Computed properties of W3CrB4 (Imm2)

The starting structure is a calculated one from the Open Quantum Materials Database.

Our DFT code relaxed the cell in r2SCAN, with our DFT code's soft PAW datasets, plane waves to 500 eV, Gaussian smearing of 0.1 eV. That geometry also served for the hybrid HSE06 (our DFT code). A copy was also relaxed with PBEsol (our DFT code) and the machine-learned potential SevenNet-0.

Computing times, on virtual CPUs of a shared AMD EPYC server
Method | k-points | One run
r2SCAN (our DFT code) | 11×11×11 | 2.4 min on 1 CPU
r2SCAN (VASP) | 11×11×11 | not given
PBEsol (our DFT code) | 11×11×11 | 93 s on 1 CPU
r2SCAN (our DFT code, second run) | 11×11×11 | 3.1 min on 2 CPUs
HSE06 (our DFT code) | 10×10×10 | 2.1 min on 8 CPUs
SevenNet-0 | n/a | under 1 s on 1 CPU
One run is the wall time to compute the 8-atom cell from scratch, at fixed geometry with those k-points, plus any analysis of its bands, orbitals and charges, which differs between methods.

The properties listed below are for a state with no moment on Cr. HSE06 tends to make a metal's bands too wide and its moments too large, so a GGA is often nearer to measurement. The density of states is a broadened average over interpolated bands, and can be 20% or more from the value at the Fermi level itself.

Orthorhombic, Imm2 (No. 44), with a = 3.073 Å, b = 3.088 Å, c = 16.629 Å
B 2a (0, 0, 0.4562), 2a (0, 0, 0.1518), 2b (1/2, 0, 0.3921), 2b (0, 1/2, 0.2123)
Cr 2b (1/2, 0, 0.2468)
W 2a (0, 0, 0.0000), 2a (0, 0, 0.6073), 2b (0, 1/2, 0.3517)

Property | r2SCAN | HSE06 | PBEsol | SevenNet-0
Formation energy (eV/atom) | −0.379 | n/a | −0.458 | −0.490
Volume per atom (Å³) | 9.86 | n/a | 9.78 | 10.21
Bulk modulus (GPa) | n/a | n/a | 349 | 248
Density of states at E_F (states/eV per atom) | 0.40 | 0.29 | 0.44 | n/a
Shear modulus (GPa) | n/a | n/a | 215 | 45
Debye temperature from elasticity (K) | n/a | n/a | 612 | 289
Highest phonon at Γ (cm⁻¹) | n/a | n/a | 707 | 589

It has no band gap in r2SCAN, and the states at the Fermi level are mainly W d and Cr d. It has none in HSE06 either.

At 0 K, PBEsol finds no imaginary vibration at the zone centre, though SevenNet-0 finds it unstable, with imaginary vibration in a supercell of 32 atoms (down to 48i cm⁻¹).